Relaxed structures: Ge3C

A uniaxial stress strained Ge3C along [11-20]. Positive strain is tensile. The atoms and the rest of the lattice relaxed, so that the only stress is the imposed one.

Ge3C (R3m), -0.75% uniaxial strain along [11-20], relaxed in r2SCAN:
{"group": "Cm", "cell": {"a": 6.299, "b": 3.601, "c": 6.404, "beta": 109.24}, "sites": [["C", "2a", 0.3769, 0.5, 0.6301], ["Ge", "2a", 0.0105, 0.5, 0.5319], ["Ge", "2a", 0.3755, 0, 0.1285], ["Ge", "2a", 0.4872, 0.5, 0.9596]]}

Ge3C (R3m), -0.75% uniaxial strain along [11-20], relaxed in PBEsol:
{"group": "Cm", "cell": {"a": 6.265, "b": 3.58, "c": 6.428, "beta": 109.08}, "sites": [["C", "2a", 0.3763, 0.5, 0.6287], ["Ge", "2a", 0.0113, 0.5, 0.5338], ["Ge", "2a", 0.3763, 0, 0.1313], ["Ge", "2a", 0.4861, 0.5, 0.9562]]}

Ge3C (R3m), -1.5% uniaxial strain along [11-20], relaxed in r2SCAN:
{"group": "Cm", "cell": {"a": 6.314, "b": 3.574, "c": 6.415, "beta": 109.36}, "sites": [["C", "2a", 0.377, 0.5, 0.63], ["Ge", "2a", 0.0103, 0.5, 0.5319], ["Ge", "2a", 0.375, 0, 0.1289], ["Ge", "2a", 0.4877, 0.5, 0.9592]]}

Ge3C (R3m), -1.5% uniaxial strain along [11-20], relaxed in PBEsol:
{"group": "Cm", "cell": {"a": 6.28, "b": 3.553, "c": 6.44, "beta": 109.21}, "sites": [["C", "2a", 0.1237, 0, 0.3714], ["Ge", "2a", 0.0134, 0, 0.0442], ["Ge", "2a", 0.1242, 0.5, 0.8682], ["Ge", "2a", 0.4887, 0, 0.4662]]}

Ge3C (R3m), -2.25% uniaxial strain along [11-20], relaxed in r2SCAN:
{"group": "Cm", "cell": {"a": 6.33, "b": 3.546, "c": 6.427, "beta": 109.48}, "sites": [["C", "2a", 0.1229, 0, 0.3701], ["Ge", "2a", 0.0118, 0, 0.0413], ["Ge", "2a", 0.1255, 0.5, 0.8706], ["Ge", "2a", 0.4898, 0, 0.468]]}

Ge3C (R3m), -2.25% uniaxial strain along [11-20], relaxed in PBEsol:
{"group": "Cm", "cell": {"a": 6.293, "b": 3.526, "c": 6.454, "beta": 109.31}, "sites": [["C", "2a", 0.3763, 0.5, 0.6286], ["Ge", "2a", 0.0113, 0.5, 0.5338], ["Ge", "2a", 0.3752, 0, 0.1324], ["Ge", "2a", 0.4871, 0.5, 0.9553]]}

Ge3C (R3m), -2.25% uniaxial strain along [11-20], other dimensions held, relaxed in r2SCAN:
{"group": "Cm", "cell": {"a": 6.284, "b": 3.546, "c": 6.394, "beta": 109.12}, "sites": [["C", "2a", 0.1229, 0, 0.3704], ["Ge", "2a", 0.0123, 0, 0.0413], ["Ge", "2a", 0.1254, 0.5, 0.8702], ["Ge", "2a", 0.4894, 0, 0.4681]]}

Ge3C (R3m), -2.25% uniaxial strain along [11-20], other dimensions held, relaxed in PBEsol:
{"group": "Cm", "cell": {"a": 6.248, "b": 3.526, "c": 6.415, "beta": 108.94}, "sites": [["C", "2a", 0.3764, 0.5, 0.6282], ["Ge", "2a", 0.0118, 0.5, 0.5336], ["Ge", "2a", 0.3753, 0, 0.1329], ["Ge", "2a", 0.4866, 0.5, 0.9553]]}
